Relaxed structures: Zr3TaSe8

The Ta and Zr atoms of Zr3TaSe8 were arranged in different patterns on the sites that they share. All patterns used one cell of 24 atoms with 8 of these sites, and the atoms and the lattice relaxed.

Zr3TaSe8 (R-3m), relaxed in r2SCAN+rVV10:
{"group": "R-3m", "cell": {"a": 7.412, "c": 19.079}, "sites": [["Se", "6c", 0, 0, 0.249], ["Se", "18h", 0.011, 0.5055, 0.7497], ["Ta", "3a", 0, 0, 0], ["Zr", "9e", 0, 0.5, 0]]}

Zr3TaSe8 (C2/m), relaxed in r2SCAN+rVV10:
{"group": "C2/m", "cell": {"a": 12.839, "b": 7.413, "c": 6.707, "beta": 108.63}, "sites": [["Se", "4i", 0.1196, 0.5, 0.7506], ["Se", "4i", 0.1245, 0, 0.7469], ["Se", "8j", 0.1222, 0.2583, 0.2494], ["Ta", "2b", 0, 0.5, 0], ["Zr", "2a", 0, 0, 0], ["Zr", "4e", 0.25, 0.25, 0]]}

Zr3TaSe8 (C2/m), relaxed in rVV10:
{"group": "C2/m", "cell": {"a": 12.961, "b": 7.484, "c": 6.728, "beta": 108.76}, "sites": [["Se", "4i", 0.1192, 0.5, 0.7463], ["Se", "4i", 0.1238, 0, 0.7431], ["Se", "8j", 0.1231, 0.2577, 0.2536], ["Ta", "2b", 0, 0.5, 0], ["Zr", "2a", 0, 0, 0], ["Zr", "4e", 0.25, 0.25, 0]]}

Zr3TaSe8 (P2/m), relaxed in r2SCAN+rVV10:
{"group": "P2/m", "cell": {"a": 6.436, "b": 3.705, "c": 12.866, "beta": 99.69}, "sites": [["Se", "2m", 0.1243, 0, 0.3735], ["Se", "2m", 0.3635, 0, 0.1249], ["Se", "2n", 0.1158, 0.5, 0.8768], ["Se", "2n", 0.3756, 0.5, 0.6265], ["Ta", "1a", 0, 0, 0], ["Zr", "1e", 0.5, 0.5, 0], ["Zr", "1f", 0, 0.5, 0.5], ["Zr", "1g", 0.5, 0, 0.5]]}

Zr3TaSe8 (P2/m), relaxed in rVV10:
{"group": "P2/m", "cell": {"a": 6.497, "b": 3.743, "c": 12.869, "beta": 99.76}, "sites": [["Se", "2m", 0.1236, 0, 0.3714], ["Se", "2m", 0.3652, 0, 0.1273], ["Se", "2n", 0.1154, 0.5, 0.8743], ["Se", "2n", 0.3763, 0.5, 0.6287], ["Ta", "1a", 0, 0, 0], ["Zr", "1e", 0.5, 0.5, 0], ["Zr", "1f", 0, 0.5, 0.5], ["Zr", "1g", 0.5, 0, 0.5]]}
